Relaxed structures: MoVS3Te

In MoVS3Te, one Mo atom in 6 (next to 6 S) was replaced by W or Re. All runs used one cell of 36 atoms, in which the atoms and the lattice relaxed.

W substituting for Mo (next to 6 S) in MoVS3Te (P-6m2), 1 in 6, spin-polarized, relaxed in r2SCAN+D3(BJ):
{"group": "P-62m", "cell": {"a": 5.635, "c": 25.266}, "sites": [["Mo", "1b", 0, 0, 0.5], ["Mo", "2c", "1/3", "2/3", 0], ["Mo", "2d", "1/3", "2/3", 0.5], ["S", "2e", 0, 0, 0.1813], ["S", "2e", 0, 0, 0.2966], ["S", "4h", "1/3", "2/3", 0.1813], ["S", "4h", "1/3", "2/3", 0.2966], ["S", "6i", 0, 0.3319, 0.0605], ["Te", "6i", 0, "1/3", 0.4239], ["V", "6i", 0, 0.3333, 0.2388], ["W", "1a", 0, 0, 0]]}

W substituting for Mo (next to 6 S) in MoVS3Te (P-6m2), 1 in 6, spin-polarized, relaxed in rVV10:
{"group": "P-62m", "cell": {"a": 5.713, "c": 25.354}, "sites": [["Mo", "1b", 0, 0, 0.5], ["Mo", "2c", "1/3", "2/3", 0], ["Mo", "2d", "1/3", "2/3", 0.5], ["S", "2e", 0, 0, 0.1806], ["S", "2e", 0, 0, 0.2965], ["S", "4h", "1/3", "2/3", 0.1805], ["S", "4h", "1/3", "2/3", 0.2965], ["S", "6i", 0, 0.332, 0.0611], ["Te", "6i", 0, 0.3333, 0.4224], ["V", "6i", 0, 0.3333, 0.2383], ["W", "1a", 0, 0, 0]]}

Re substituting for Mo (next to 6 S) in MoVS3Te (P-6m2), 1 in 6, spin-polarized, relaxed in r2SCAN+D3(BJ):
{"group": "P-62m", "cell": {"a": 5.633, "c": 25.072}, "sites": [["Mo", "1b", 0, 0, 0.5], ["Mo", "2c", "1/3", "2/3", 0], ["Mo", "2d", "1/3", "2/3", 0.5], ["Re", "1a", 0, 0, 0], ["S", "2e", 0, 0, 0.1794], ["S", "2e", 0, 0, 0.2953], ["S", "4h", "1/3", "2/3", 0.1793], ["S", "4h", "1/3", "2/3", 0.2953], ["S", "6i", 0, 0.329, 0.0603], ["Te", "6i", 0, "1/3", 0.4233], ["V", "6i", 0, 0.3334, 0.2373]]}

Re substituting for Mo (next to 6 S) in MoVS3Te (P-6m2), 1 in 6, spin-polarized, relaxed in rVV10:
{"group": "P-62m", "cell": {"a": 5.714, "c": 25.171}, "sites": [["Mo", "1b", 0, 0, 0.5], ["Mo", "2c", "1/3", "2/3", 0], ["Mo", "2d", "1/3", "2/3", 0.5], ["Re", "1a", 0, 0, 0], ["S", "2e", 0, 0, 0.1789], ["S", "2e", 0, 0, 0.2954], ["S", "4h", "1/3", "2/3", 0.1788], ["S", "4h", "1/3", "2/3", 0.2954], ["S", "6i", 0, 0.3294, 0.0612], ["Te", "6i", 0, 0.3333, 0.4219], ["V", "6i", 0, 0.3334, 0.2371]]}
